Trigonal ErHf4Mn5Sn5 from first principles

The starting structure is that of ScZr4Ni5Sn5 (R3m), with Sc replaced by Er, Ni replaced by Mn, and Zr replaced by Hf.

Method
VASP relaxed the atoms and the lattice in PBE, with PBE PAW potentials (Mn_pv, Sn_d, Er_3, Hf_pv), a 520 eV cutoff, Gaussian smearing of 0.1 eV and 7×7×7 k-points along the computed cell's own vectors. The spins are collinear and spin–orbit coupling is left out, so no moment has an orbital part. An atom's moment is the part within a sphere round it, so the atoms' moments needn't add up to the cell's. In a test, such moments on V to Ni lay typically 0.2 to 0.4 μB from measured ordered moments. In a test, a search of spin orders like the one below ended with antiparallel spins for three in four known antiferromagnets, and with parallel ones for seven in eight ferromagnets.

Computing times, on virtual CPUs of a shared server
Method | k-points | Work | Runs | Total CPU time
PBE (VASP) | 7×7×7 | 1 cell of 15 atoms, relaxed | 6 | 17 h
A total includes any relaxation, mostly from another method's geometry, and further runs for band edges, spin states, other properties or references, whose cells and meshes can differ.

The 4f electrons of Er are frozen in the core, as in Er³⁺, so no computed moment includes theirs. By Hund's rules the free ion has 9 μB, from spin and orbit together, and a crystal's field can lower that. The PBE formation energy is against the pure elements, each relaxed by the same method, and has no fitted corrections. In a test on known compounds, such values lay typically 0.05 eV per atom from measured enthalpies, and over 0.18 in one case of ten.

Structure
The crystal is trigonal (R3m). Its 15-atom cell in fractional coordinates:
a, b, c = 4.495, 4.495, 18.644 Å; α, β, γ = 90°, 96.92°, 120°
Mn 0.0054 0.0027 0.0081
Mn 0.8025 0.4013 0.2038
Mn 0.5993 0.7996 0.3989
Mn 0.3966 0.1983 0.5949
Mn 0.1941 0.5971 0.7912
Sn 0.3049 0.6524 0.9573
Sn 0.6976 0.8488 0.5463
Sn 0.4944 0.2472 0.7416
Sn 0.1035 0.0517 0.1552
Sn 0.9005 0.4503 0.3508
Er 0.9029 0.9515 0.8544
Hf 0.7045 0.3522 0.0567
Hf 0.5007 0.7504 0.2511
Hf 0.2982 0.1491 0.4474
Hf 0.0948 0.5474 0.6423

Spin moments in μB, without the 4f electrons of Er, in the same order of atoms:
PBE: 2.78 2.56 2.60 2.56 3.23 0.00 0.01 0.00 0.00 0.01 0.35 0.01 0.10 0.08 0.00

Results
Net spin moment of the 15-atom cell, without the 4f electrons of Er: PBE gives 15.68 μB
Formation energy: PBE gives 0.036 eV/atom
Volume: PBE gives 21.54 Å³ per atom

In PBE the state given has parallel spins, and no gap or one of under 0.1 eV. Its spins started with sizes of 4 μB on Mn. The crystal was first relaxed from a start with parallel spins, and two other patterns of signs were then tried at that geometry. The first state is the one given. The nearest other had antiparallel spins that don't cancel, with a net moment of 8.13 μB for this cell, and lay 29 meV per atom of Mn above it. An order that wasn't tried may lie lower. The relaxation kept the symmetry of the atoms and their starting spins. Any distortions of under 0.02 Å were then averaged out.

As the formation energy is positive, the crystal is unstable against its elements in this method.